La5YC3Se3 (Cm)

This crystal was modelled from Y2CSe (R-3m) by replacing 83.3% of the Y by La in an ordered pattern.

How was it computed?
The DFT code relaxed the cell in r2SCAN, with the DFT code's soft PAW datasets, plane waves to 500 eV, Gaussian smearing of 0.1 eV. A copy was also relaxed with the hybrid HSE06 and PBEsol.

Computing times, on virtual CPUs of a shared AMD EPYC server
Method | k-points | One run
r2SCAN | 6×6×5 | 4.1 min on 1 CPU
PBEsol | 6×6×5 | 3.6 min on 1 CPU
r2SCAN+SOC | 6×6×5 | 2.8 min on 4 CPUs
HSEsol | 6×6×5 | 2.1 min on 8 CPUs
HSE06 | 6×6×5 | 1.9 min on 8 CPUs
One run is the wall time to compute the 12-atom cell from scratch, at fixed geometry with those k-points, plus any analysis of its bands, orbitals and charges, which differs between methods.

The formation energy's elemental references include diamond-cubic C.

What does the calculation predict?
Property | r2SCAN | HSE06 | PBEsol
Band gap (eV) | 0.38 | 0.70 | 0.10
Formation energy (eV/atom) | −1.281 | −1.200 | −1.022
Volume per atom (Å³) | 24.12 | 23.90 | 23.18
Harmonic-mean electron mass (m_e) | 0.418 | 0.357 | n/a

In r2SCAN the gap is nearly direct in this ordered cell.

What is known of its stability?
At 0 K, r2SCAN finds it unstable against strain.

Where are the atoms?
The crystal is monoclinic (Cm). Its primitive cell in extended XYZ format, in Å:
12
Lattice="-0.0014 -6.9256 -0.01 -5.997 -3.464 0.01 2.0158 -1.1638 -6.9776" pbc="T T T"
C -0.037 -6.857 -0.01
C -0.168 -4.521 -6.914
C -4.076 -6.93 0
Se -1.997 -5.705 -3.536
Se -3.932 -9.274 -3.529
Se -0.057 -2.345 -3.536
La -3.956 -4.648 -1.415
La 0.104 -4.678 -1.459
La -1.953 -8.102 -1.425
La -3.95 -6.963 -5.494
La 0.055 -6.95 -5.504
Y -1.938 -3.499 -5.565

La has 3 C at 2.62 to 3.05 and 3 Se at 3.03 to 3.19 Å; Y has 3 C at 2.45 to 2.72 and 3 Se at 3.00 to 3.08 Å.